Crystal record: Ga4NAs2Sb (I-42m)

The starting structure is that of GaAs (F-43m), with 1/4 of the As replaced by N and 1/4 of the As replaced by Sb in one ordered arrangement.

How was it computed?
We optimised the atoms and lattice with plane-wave r2SCAN in our DFT code, keeping the symmetry. For comparison we relaxed it with the hybrid HSE06 (our DFT code) and PBEsol (our DFT code).

Computing times, on virtual CPUs of a shared AMD EPYC server
Method | k-points | One run
r2SCAN (our DFT code) | 9×9×9 | 2.1 min on 1 CPU
PBEsol (our DFT code) | 9×9×9 | 78 s on 1 CPU
mBJ (VASP) | 9×9×9 | not given
TASK (VASP) | 9×9×9 | not given
HSE06 (our DFT code) | 9×9×9 | 60 s on 16 CPUs
DD-RSH-CAM+SOC (our DFT code) | 5×5×5 | 4.2 min on 8 CPUs
One run is the wall time to compute the 8-atom cell from scratch, at fixed geometry with those k-points, plus any analysis of its bands, orbitals and charges, which differs between methods. One run of DD-RSH-CAM+SOC (our DFT code) leaves out the run for its permittivity.

Spin-orbit coupling is left out of the properties listed below, though the crystal holds Sb. For the thermal conductivity, force constants were fitted to randomly displaced supercells, with k-meshes of their own, for the phonons' Boltzmann equation with three-phonon, four-phonon and isotope scattering. The crystal is perfect, ordered and at its 0 K volume, and conduction and scattering by electrons are left out. With r2SCAN or PBEsol, half of about 90 measured crystals came within a fifth and nine in ten within a factor of 2, not counting the softest and most anharmonic, for which no value is given. A random alloy can conduct several times less than an ordered one, and tens of times less if its masses differ widely. A learned potential lacks long-range dipole forces, and is typically 10 to 25% from DFT.

Where are the atoms?
The crystal is tetragonal, I-42m (No. 121), with a = 5.519 Å, c = 10.722 Å. Its sites are N 2b (0, 0, 1/2); Ga 8i (0.201, 0.201, 0.3843); As 4d (0, 1/2, 1/4); Sb 2a (0, 0, 0).

What does the calculation predict?
Property | r2SCAN | HSE06 | PBEsol
Band gap (eV) | 0.59 | 0.98 | 0.24
Formation energy (eV/atom) | −0.300 | −0.279 | −0.210
Volume per atom (Å³) | 20.41 | 20.45 | 20.27
Mean lattice thermal conductivity at 300 K (W/(m K)) | 20.3 | n/a | 15.7
Bulk modulus (GPa) | n/a | n/a | 81

What is known of its stability?
At 0 K, r2SCAN finds no imaginary vibration at the zone centre.